Relaxed structures: Ti5Ru6

Biaxial strain was applied to Ti5Ru6 in the (100) plane. Positive strain is tensile. The atoms and the rest of the lattice relaxed, so that the only stress is the imposed one.

Ti5Ru6 (Immm), relaxed in r2SCAN (VASP):
{"group": "Immm", "cell": {"a": 4.283, "b": 6.074, "c": 12.754}, "sites": [["Ru", "4h", 0, 0.2495, 0.5], ["Ru", "8l", 0, 0.2515, 0.1666], ["Ti", "2a", 0, 0, 0], ["Ti", "4i", 0, 0, 0.3389], ["Ti", "4j", 0, 0.5, 0.3333]]}

Ti5Ru6 (Immm), relaxed in PBEsol (VASP):
{"group": "Immm", "cell": {"a": 4.249, "b": 6.024, "c": 12.644}, "sites": [["Ru", "4h", 0, 0.2487, 0.5], ["Ru", "8l", 0, 0.252, 0.1662], ["Ti", "2a", 0, 0, 0], ["Ti", "4i", 0, 0, 0.3389], ["Ti", "4j", 0, 0.5, 0.3333]]}

Ti5Ru6 (Immm), -2% biaxial strain in the (100) plane, relaxed in r2SCAN (VASP):
{"group": "Immm", "cell": {"a": 4.368, "b": 5.952, "c": 12.499}, "sites": [["Ru", "4h", 0, 0.2483, 0.5], ["Ru", "8l", 0, 0.2532, 0.1658], ["Ti", "2a", 0, 0, 0], ["Ti", "4i", 0, 0, 0.337], ["Ti", "4j", 0, 0.5, 0.3339]]}

Ti5Ru6 (Immm), -2% biaxial strain in the (100) plane, relaxed in PBEsol (VASP):
{"group": "Immm", "cell": {"a": 4.333, "b": 5.903, "c": 12.391}, "sites": [["Ru", "4h", 0, 0.2475, 0.5], ["Ru", "8l", 0, 0.2538, 0.1653], ["Ti", "2a", 0, 0, 0], ["Ti", "4i", 0, 0, 0.3368], ["Ti", "4j", 0, 0.5, 0.3339]]}

Ti5Ru6 (Immm), -1% biaxial strain in the (100) plane, relaxed in r2SCAN (VASP):
{"group": "Immm", "cell": {"a": 4.326, "b": 6.013, "c": 12.626}, "sites": [["Ru", "4h", 0, 0.2489, 0.5], ["Ru", "8l", 0, 0.2523, 0.1663], ["Ti", "2a", 0, 0, 0], ["Ti", "4i", 0, 0, 0.3379], ["Ti", "4j", 0, 0.5, 0.3336]]}

Ti5Ru6 (Immm), -1% biaxial strain in the (100) plane, relaxed in PBEsol (VASP):
{"group": "Immm", "cell": {"a": 4.29, "b": 5.963, "c": 12.517}, "sites": [["Ru", "4h", 0, 0.2482, 0.5], ["Ru", "8l", 0, 0.2529, 0.1658], ["Ti", "2a", 0, 0, 0], ["Ti", "4i", 0, 0, 0.3379], ["Ti", "4j", 0, 0.5, 0.3336]]}

Ti5Ru6 (Immm), +1% biaxial strain in the (100) plane, relaxed in r2SCAN (VASP):
{"group": "Immm", "cell": {"a": 4.242, "b": 6.134, "c": 12.881}, "sites": [["Ru", "4h", 0, 0.25, 0.5], ["Ru", "8l", 0, 0.2506, 0.167], ["Ti", "2a", 0, 0, 0], ["Ti", "4i", 0, 0, 0.3398], ["Ti", "4j", 0, 0.5, 0.3329]]}

Ti5Ru6 (Immm), +1% biaxial strain in the (100) plane, relaxed in PBEsol (VASP):
{"group": "Immm", "cell": {"a": 4.208, "b": 6.084, "c": 12.77}, "sites": [["Ru", "4h", 0, 0.2493, 0.5], ["Ru", "8l", 0, 0.2511, 0.1665], ["Ti", "2a", 0, 0, 0], ["Ti", "4i", 0, 0, 0.3399], ["Ti", "4j", 0, 0.5, 0.333]]}

Ti5Ru6 (Immm), +2% biaxial strain in the (100) plane, relaxed in r2SCAN (VASP):
{"group": "Immm", "cell": {"a": 4.201, "b": 6.195, "c": 13.009}, "sites": [["Ru", "4h", 0, 0.2505, 0.5], ["Ru", "8l", 0, 0.2497, 0.1673], ["Ti", "2a", 0, 0, 0], ["Ti", "4i", 0, 0, 0.3406], ["Ti", "4j", 0, 0.5, 0.3326]]}

Ti5Ru6 (Immm), +2% biaxial strain in the (100) plane, relaxed in PBEsol (VASP):
{"group": "Immm", "cell": {"a": 4.167, "b": 6.144, "c": 12.897}, "sites": [["Ru", "4h", 0, 0.2497, 0.5], ["Ru", "8l", 0, 0.2503, 0.1668], ["Ti", "2a", 0, 0, 0], ["Ti", "4i", 0, 0, 0.3408], ["Ti", "4j", 0, 0.5, 0.3326]]}

Ti5Ru6 (Immm), +2% biaxial strain in the (100) plane, other dimensions held, relaxed in r2SCAN (VASP):
{"group": "Immm", "cell": {"a": 4.283, "b": 6.195, "c": 13.009}, "sites": [["Ru", "4h", 0, 0.2515, 0.5], ["Ru", "8l", 0, 0.2499, 0.1675], ["Ti", "2a", 0, 0, 0], ["Ti", "4i", 0, 0, 0.3394], ["Ti", "4j", 0, 0.5, 0.3329]]}

Ti5Ru6 (Immm), +2% biaxial strain in the (100) plane, other dimensions held, relaxed in PBEsol (VASP):
{"group": "Immm", "cell": {"a": 4.249, "b": 6.144, "c": 12.897}, "sites": [["Ru", "4h", 0, 0.2509, 0.5], ["Ru", "8l", 0, 0.2504, 0.167], ["Ti", "2a", 0, 0, 0], ["Ti", "4i", 0, 0, 0.3398], ["Ti", "4j", 0, 0.5, 0.3329]]}
